Hexagonal Li3AgTe from first principles

Li3AgTe was modelled from Cs3AgTe (P21/m) by replacing Cs by Li.

Method
We optimised the atoms and lattice with plane-wave r2SCAN in our DFT code, keeping the symmetry. For comparison we relaxed it with PBEsol (our DFT code), the machine-learned potential SevenNet-l3i5 and SOGGA (VASP).

Computing times, on virtual CPUs of a shared AMD EPYC server
Method | k-points | One run
r2SCAN (our DFT code) | 5×8×5 | 38 s on 1 CPU
PBEsol (our DFT code) | 5×8×5 | 23 s on 1 CPU
SOGGA (VASP) | 5×8×5 | not given
revTPSS (VASP) | 5×8×5 | not given
HSE06 (our DFT code) | 5×8×5 | 33 s on 6 CPUs
SevenNet-l3i5 | n/a | under 1 s on 1 CPU
One run is the wall time to compute the 10-atom cell from scratch, at fixed geometry with those k-points, plus any analysis of its bands, orbitals and charges, which differs between methods.

The cell's proportions changed by 23% as it relaxed. A machine-learned potential finds that this structure, once disturbed, distorts and gains at least 82 meV per atom. SOGGA is a GGA for solids, which keeps the gradient expansion to second order. The density of states is a broadened average over interpolated bands, and can be 20% or more from the value at the Fermi level itself.

Structure
The crystal is hexagonal (P63/m). Its primitive cell in POSCAR format:
Li3AgTe
1.0
0 3.6316 -6.2901
-4.9287 0 0
0 3.6316 6.2901
Ag Te Li
2 2 6
Direct
0 0.75 0.5
0 0.25 0.5
0.6667 0.75 0.8333
0.3333 0.25 0.1667
0.0812 0.75 0.1872
0.9188 0.25 0.8128
0.3128 0.75 0.8939
0.6872 0.25 0.1061
0.6061 0.75 0.4188
0.3939 0.25 0.5812

Properties
Property | Method and value
Formation energy (eV/atom) | r2SCAN gives −0.532, PBEsol gives −0.449, SevenNet-l3i5 gives −0.511, SOGGA gives −0.397
Volume per atom (Å³) | r2SCAN gives 22.52, PBEsol gives 21.67, SevenNet-l3i5 gives 23.22, SOGGA gives 21.26
Density of states at E_F (states/eV per atom) | r2SCAN gives 0.28, PBEsol gives 0.29, SOGGA gives 0.29
Highest phonon at Γ (cm⁻¹) | r2SCAN gives 335, PBEsol gives 342, SevenNet-l3i5 gives 303

It has no band gap in r2SCAN, and the states at the Fermi level are mainly Li s and Li p. It has none in HSE06 either.

Stability
At 0 K, r2SCAN finds it unstable, with imaginary vibration at the zone centre (down to 61i cm⁻¹).